Relaxed structures: SnO2

In SnO2, one O atom in 16 was replaced by H or Si. All runs used one cell of 24 atoms, in which the atoms and the lattice relaxed.

SnO2 (Pa-3), relaxed in r2SCAN+D3(BJ)-ATM:
{"group": "Pa-3", "cell": {"a": 5.092}, "sites": [["O", "8c", 0.1601, 0.6601, 0.8399], ["Sn", "4a", 0, 0, 0]]}

H substituting for O in SnO2 (Pa-3), 1 in 16, relaxed in r2SCAN:
{"group": "R3", "cell": {"a": 7.268, "c": 17.735}, "sites": [["H", "3a", 0, 0, 0.1705], ["O", "3a", 0, 0, 0.3251], ["O", "3a", 0, 0, 0.6675], ["O", "3a", 0, 0, 0.8292], ["O", "9b", 0.0424, 0.7713, 0.9437], ["O", "9b", 0.0503, 0.7785, 0.4433], ["O", "9b", 0.106, 0.3835, 0.2224], ["O", "9b", 0.1111, 0.3989, 0.7255], ["Sn", "3a", 0, 0, 0.5019], ["Sn", "3a", 0, 0, 0.9992], ["Sn", "9b", 0.0013, 0.4977, 0.0004], ["Sn", "9b", 0.0052, 0.5072, 0.5003]]}

H substituting for O in SnO2 (Pa-3), 1 in 16, relaxed in PBEsol:
{"group": "R3", "cell": {"a": 7.281, "c": 17.773}, "sites": [["H", "3a", 0, 0, 0.1701], ["O", "3a", 0, 0, 0.3248], ["O", "3a", 0, 0, 0.6663], ["O", "3a", 0, 0, 0.8292], ["O", "9b", 0.0423, 0.7712, 0.9438], ["O", "9b", 0.0507, 0.7793, 0.4435], ["O", "9b", 0.1065, 0.3818, 0.2222], ["O", "9b", 0.1116, 0.3985, 0.7255], ["Sn", "3a", 0, 0, 0.5026], ["Sn", "3a", 0, 0, 0.9992], ["Sn", "9b", 0.0015, 0.4976, 0.0006], ["Sn", "9b", 0.0047, 0.5077, 0.5004]]}

H substituting for O in SnO2 (Pa-3), 1 in 16, relaxed in r2SCAN+D3(BJ)-ATM:
{"group": "R3", "cell": {"a": 7.253, "c": 17.706}, "sites": [["H", "3a", 0, 0, 0.1705], ["O", "3a", 0, 0, 0.3248], ["O", "3a", 0, 0, 0.6675], ["O", "3a", 0, 0, 0.8291], ["O", "9b", 0.042, 0.771, 0.9437], ["O", "9b", 0.0499, 0.7785, 0.4433], ["O", "9b", 0.1059, 0.3833, 0.2224], ["O", "9b", 0.111, 0.399, 0.7256], ["Sn", "3a", 0, 0, 0.5021], ["Sn", "3a", 0, 0, 0.9991], ["Sn", "9b", 0.0013, 0.4976, 0.0005], ["Sn", "9b", 0.0048, 0.5073, 0.5003]]}

Si substituting for O in SnO2 (Pa-3), 1 in 16, relaxed in r2SCAN:
{"group": "R3", "cell": {"a": 7.475, "c": 17.774}, "sites": [["O", "3a", 0, 0, 0.3024], ["O", "3a", 0, 0, 0.679], ["O", "3a", 0, 0, 0.8305], ["O", "9b", 0.0347, 0.7729, 0.9474], ["O", "9b", 0.0561, 0.7933, 0.4371], ["O", "9b", 0.1051, 0.3895, 0.7229], ["O", "9b", 0.1162, 0.4087, 0.225], ["Si", "3a", 0, 0, 0.2066], ["Sn", "3a", 0, 0, 0.0016], ["Sn", "3a", 0, 0, 0.4999], ["Sn", "9b", 0.0199, 0.5288, 0.4964], ["Sn", "9b", 0.1742, 0.824, 0.3311]]}

Si substituting for O in SnO2 (Pa-3), 1 in 16, relaxed in PBEsol:
{"group": "R3", "cell": {"a": 7.487, "c": 17.821}, "sites": [["O", "3a", 0, 0, 0.303], ["O", "3a", 0, 0, 0.6789], ["O", "3a", 0, 0, 0.8309], ["O", "9b", 0.0348, 0.7723, 0.9473], ["O", "9b", 0.0566, 0.7942, 0.4374], ["O", "9b", 0.1053, 0.3898, 0.7229], ["O", "9b", 0.1156, 0.4051, 0.2244], ["Si", "3a", 0, 0, 0.2071], ["Sn", "3a", 0, 0, 0.0015], ["Sn", "3a", 0, 0, 0.5005], ["Sn", "9b", 0.0198, 0.5298, 0.4962], ["Sn", "9b", 0.1743, 0.8245, 0.3312]]}

Si substituting for O in SnO2 (Pa-3), 1 in 16, relaxed in r2SCAN+D3(BJ)-ATM:
{"group": "R3", "cell": {"a": 7.458, "c": 17.739}, "sites": [["O", "3a", 0, 0, 0.3026], ["O", "3a", 0, 0, 0.679], ["O", "3a", 0, 0, 0.8305], ["O", "9b", 0.0347, 0.7728, 0.9474], ["O", "9b", 0.0558, 0.793, 0.4371], ["O", "9b", 0.1048, 0.3898, 0.723], ["O", "9b", 0.1153, 0.4088, 0.225], ["Si", "3a", 0, 0, 0.2065], ["Sn", "3a", 0, 0, 0.0017], ["Sn", "3a", 0, 0, 0.4998], ["Sn", "9b", 0.0198, 0.5283, 0.4965], ["Sn", "9b", 0.1742, 0.8244, 0.331]]}
